Relaxed structures: IrAsI

Biaxial strain was applied to a sheet of IrAsI in its plane. Positive strain is tensile. Only the atoms relaxed in the strained cells.

A sheet of IrAsI, relaxed in LDA (GPAW):
3
Lattice="3.7455 0 0 -1.8727 3.2437 0 0 0 15.7664" pbc="T T F"
As 1.873 1.081 6.505
Ir 0 2.162 7.539
I 0 0 9.304

A sheet of IrAsI, -3% biaxial strain in its plane, relaxed in LDA (GPAW):
3
Lattice="3.633 0 0 -1.8165 3.1463 0 0 0 15.7664" pbc="T T F"
As 1.817 1.049 6.434
Ir 0 2.098 7.522
I 0 0 9.392

A sheet of IrAsI, -1.5% biaxial strain in its plane, relaxed in LDA (GPAW):
3
Lattice="3.6892 0 0 -1.8446 3.195 0 0 0 15.7664" pbc="T T F"
As 1.845 1.065 6.47
Ir 0 2.13 7.529
I 0 0 9.349

A sheet of IrAsI, +1.5% biaxial strain in its plane, relaxed in LDA (GPAW):
3
Lattice="3.8016 0 0 -1.9008 3.2923 0 0 0 15.7664" pbc="T T F"
As 1.901 1.097 6.538
Ir 0 2.195 7.551
I 0 0 9.259

A sheet of IrAsI, +3% biaxial strain in its plane, relaxed in LDA (GPAW):
3
Lattice="3.8578 0 0 -1.9289 3.3409 0 0 0 15.7664" pbc="T T F"
As 1.929 1.114 6.571
Ir 0 2.227 7.564
I 0 0 9.213
